Computed properties of Sc2Hf2BiSb (I4mm)

Sc2Hf2BiSb was built from Sc2Ti2BiSb (I4mm) by replacing Ti by Hf.

Our DFT code relaxed the cell in r2SCAN, with our DFT code's soft PAW datasets, plane waves to 500 eV, Gaussian smearing of 0.1 eV. A copy was also relaxed with the hybrid HSE06 (our DFT code), PBEsol (our DFT code) and the machine-learned potential PET-OMat-S.

Computing times, on virtual CPUs of a shared Intel Xeon server
Method | k-points | One run
r2SCAN (our DFT code) | 10×10×10 | 2.4 min on 2 CPUs
PBEsol (our DFT code) | 10×10×10 | 2.3 min on 1 CPU
TM (VASP) | 10×10×10 | not given
r2SCAN+rVV10 (our DFT code) | 10×10×10 | 3.5 min on 1 CPU
HSE06 (our DFT code) | 8×8×8 | 65 s on 12 CPUs
PET-OMat-S | n/a | under 1 s on 1 CPU
One run is the wall time to compute the 6-atom cell from scratch, at fixed geometry with those k-points, plus any analysis of its bands, orbitals and charges, which differs between methods.

HSE06 tends to make a metal's bands too wide and its moments too large, so a GGA is often nearer to measurement. The density of states is a broadened average over interpolated bands, and can be 20% or more from the value at the Fermi level itself.

The crystal is tetragonal, I4mm (No. 107), with a = 4.183 Å, c = 15.956 Å. Its sites are Sc 2a (0, 0, 0.0002), 2a (0, 0, 0.6555); Hf 4b (0, 1/2, 0.3330); Sb 2a (0, 0, 0.4703); Bi 2a (0, 0, 0.1887).

Property | r2SCAN | HSE06 | PBEsol | PET-OMat-S
Formation energy (eV/atom) | −0.612 | −0.607 | −0.584 | −0.501
Volume per atom (Å³) | 23.27 | 23.24 | 22.56 | 23.50
Bulk modulus (GPa) | n/a | n/a | n/a | 82
Density of states at E_F (states/eV per atom) | 0.88 | 0.71 | 0.92 | n/a
Highest phonon at Γ (cm⁻¹) | 212 | 212 | 216 | 205

It has no band gap in r2SCAN, and the states at the Fermi level are mainly Sc d and Hf d. It has none in HSE06 either.

At 0 K, r2SCAN finds no imaginary vibration at the zone centre.